Relaxed structures: Cu13Zn3

In Cu13Zn3, one Zn atom in 9 (site 1 of 2) was replaced by Li or Ga. All runs used one cell of 48 atoms, in which the atoms and the lattice relaxed.

Cu13Zn3 (P-6m2), relaxed in r2SCAN:
{"group": "P-6m2", "cell": {"a": 5.108, "c": 8.342}, "sites": [["Cu", "1a", 0, 0, 0], ["Cu", "3j", 0.0033, 0.5017, 0], ["Cu", "3k", 0.3298, 0.1649, 0.5], ["Cu", "6n", 0.1661, 0.3321, 0.2486], ["Zn", "1d", "1/3", "2/3", 0.5], ["Zn", "2i", "2/3", "1/3", 0.2494]]}

Cu13Zn3 (P-6m2), relaxed in PBEsol:
{"group": "P-6m2", "cell": {"a": 5.09, "c": 8.309}, "sites": [["Cu", "1a", 0, 0, 0], ["Cu", "3j", 0.0033, 0.5016, 0], ["Cu", "3k", 0.3298, 0.1649, 0.5], ["Cu", "6n", 0.1661, 0.3321, 0.2486], ["Zn", "1d", "1/3", "2/3", 0.5], ["Zn", "2i", "2/3", "1/3", 0.2494]]}

Cu13Zn3 (P-6m2), relaxed in HSE06:
{"group": "P-6m2", "cell": {"a": 5.182, "c": 8.488}, "sites": [["Cu", "1a", 0, 0, 0], ["Cu", "3j", 0.5016, 0.0032, 0], ["Cu", "3k", 0.1649, 0.3299, 0.5], ["Cu", "6n", 0.3322, 0.1661, 0.2485], ["Zn", "1f", "2/3", "1/3", 0.5], ["Zn", "2h", "1/3", "2/3", 0.2492]]}

Li substituting for Zn (site 1 of 2) in Cu13Zn3 (P-6m2), 1 in 9, relaxed in r2SCAN:
{"group": "P-62m", "cell": {"a": 8.847, "c": 8.326}, "sites": [["Cu", "3f", 0, 0.3338, 0], ["Cu", "3f", 0, 0.835, 0], ["Cu", "3g", 0, 0.4985, 0.5], ["Cu", "6i", 0, 0.1671, 0.2487], ["Cu", "6j", 0.168, 0.667, 0], ["Cu", "6k", 0.1642, 0.3331, 0.5], ["Cu", "12l", 0.1658, 0.4998, 0.2485], ["Li", "1b", 0, 0, 0.5], ["Zn", "2d", "1/3", "2/3", 0.5], ["Zn", "6i", 0, 0.6688, 0.2508]]}

Li substituting for Zn (site 1 of 2) in Cu13Zn3 (P-6m2), 1 in 9, relaxed in PBEsol:
{"group": "P-62m", "cell": {"a": 8.813, "c": 8.297}, "sites": [["Cu", "3f", 0, 0.165, 0], ["Cu", "3f", 0, 0.6663, 0], ["Cu", "3g", 0, 0.5016, 0.5], ["Cu", "6i", 0, 0.833, 0.2489], ["Cu", "6j", 0.1681, 0.5011, 0], ["Cu", "6k", 0.1643, 0.8313, 0.5], ["Cu", "12l", 0.1658, 0.6661, 0.2485], ["Li", "1b", 0, 0, 0.5], ["Zn", "2d", "1/3", "2/3", 0.5], ["Zn", "6i", 0, 0.3314, 0.2508]]}

Li substituting for Zn (site 1 of 2) in Cu13Zn3 (P-6m2), 1 in 9, relaxed in HSE06:
{"group": "P-62m", "cell": {"a": 8.988, "c": 8.449}, "sites": [["Cu", "3f", 0, 0.1651, 0], ["Cu", "3f", 0, 0.6661, 0], ["Cu", "3g", 0, 0.5017, 0.5], ["Cu", "6i", 0, 0.833, 0.2487], ["Cu", "6j", 0.1679, 0.501, 0], ["Cu", "6k", 0.1645, 0.8312, 0.5], ["Cu", "12l", 0.1658, 0.666, 0.2485], ["Li", "1b", 0, 0, 0.5], ["Zn", "2d", "1/3", "2/3", 0.5], ["Zn", "6i", 0, 0.3312, 0.2508]]}

Ga substituting for Zn (site 1 of 2) in Cu13Zn3 (P-6m2), 1 in 9, relaxed in r2SCAN:
{"group": "P-62m", "cell": {"a": 8.84, "c": 8.369}, "sites": [["Cu", "3f", 0, 0.3332, 0], ["Cu", "3f", 0, 0.8349, 0], ["Cu", "3g", 0, 0.4983, 0.5], ["Cu", "6i", 0, 0.1675, 0.2482], ["Cu", "6j", 0.1685, 0.6667, 0], ["Cu", "6k", 0.1652, 0.3338, 0.5], ["Cu", "12l", 0.1662, 0.4993, 0.2484], ["Ga", "1b", 0, 0, 0.5], ["Zn", "2d", "1/3", "2/3", 0.5], ["Zn", "6i", 0, 0.6659, 0.2487]]}

Ga substituting for Zn (site 1 of 2) in Cu13Zn3 (P-6m2), 1 in 9, relaxed in PBEsol:
{"group": "P-62m", "cell": {"a": 8.81, "c": 8.335}, "sites": [["Cu", "3f", 0, 0.1651, 0], ["Cu", "3f", 0, 0.6667, 0], ["Cu", "3g", 0, 0.5016, 0.5], ["Cu", "6i", 0, 0.8325, 0.2482], ["Cu", "6j", 0.1685, 0.5018, 0], ["Cu", "6k", 0.1652, 0.8314, 0.5], ["Cu", "12l", 0.1662, 0.6669, 0.2484], ["Ga", "1b", 0, 0, 0.5], ["Zn", "2d", "1/3", "2/3", 0.5], ["Zn", "6i", 0, 0.334, 0.2488]]}

Ga substituting for Zn (site 1 of 2) in Cu13Zn3 (P-6m2), 1 in 9, relaxed in HSE06:
{"group": "P-62m", "cell": {"a": 8.967, "c": 8.51}, "sites": [["Cu", "3f", 0, 0.333, 0], ["Cu", "3f", 0, 0.8348, 0], ["Cu", "3g", 0, 0.4983, 0.5], ["Cu", "6i", 0, 0.1672, 0.2485], ["Cu", "6j", 0.1685, 0.6667, 0], ["Cu", "6k", 0.165, 0.3332, 0.5], ["Cu", "12l", 0.1661, 0.4992, 0.2484], ["Ga", "1b", 0, 0, 0.5], ["Zn", "2d", "1/3", "2/3", 0.5], ["Zn", "6i", 0, 0.6657, 0.2483]]}
